Computed properties of Ni5Cd4Ga (P4/m)

This crystal was built from Ni5Zn4Ga (P4/m; itself made from NiZn by substitution) by replacing Zn by Cd.

How was it computed?
PBE: plane-wave DFT (VASP), gave the structure
PET-OMat-S: machine-learned potential, relaxed for itself
r2SCAN: meta-GGA DFT (our DFT code), relaxed for itself

Computing times, on virtual CPUs of a shared Intel Xeon (Granite Rapids) server
Method | k-points | One run
PBE (VASP) | 5×5×11 | not given
r2SCAN (our DFT code) | 5×5×11 | 2.8 min on 1 CPU
PET-OMat-S | n/a | under 1 s on 1 CPU
One run is the wall time to compute the 10-atom cell from scratch, at fixed geometry with those k-points, plus any analysis of its bands, orbitals and charges, which differs between methods.

The density of states is a broadened average over interpolated bands, and can be 20% or more from the value at the Fermi level itself. The properties listed below are for a state with no moment on Ni.

Where are the atoms?
data_Ni5Cd4Ga
_symmetry_space_group_name_H-M 'P4/m'
_symmetry_Int_Tables_number 83
_cell_length_a 7.112
_cell_length_b 7.112
_cell_length_c 2.928
_cell_angle_alpha 90
_cell_angle_beta 90
_cell_angle_gamma 90
loop_
_atom_site_label
_atom_site_fract_x
_atom_site_fract_y
_atom_site_fract_z
Ni1 0 0 0
Ni2 0.4015 0.2393 0
Cd1 0.0831 0.3076 0.5
Ga1 0.5 0.5 0.5

What does the calculation predict?
Formation energy (eV/atom): PBE gives −0.055, PET-OMat-S gives −0.050, r2SCAN gives −0.037
Volume per atom (Å³): PBE gives 14.81, PET-OMat-S gives 14.69, r2SCAN gives 14.14
Bulk modulus (GPa): PET-OMat-S gives 113
Density of states at E_F (states/eV per atom): PBE gives 0.58, r2SCAN gives 0.52

It has no band gap in PBE, and the states at the Fermi level are mainly Ni d.

What is known of its stability?
At 0 K, PET-OMat-S finds no imaginary vibration in a supercell of 40 atoms.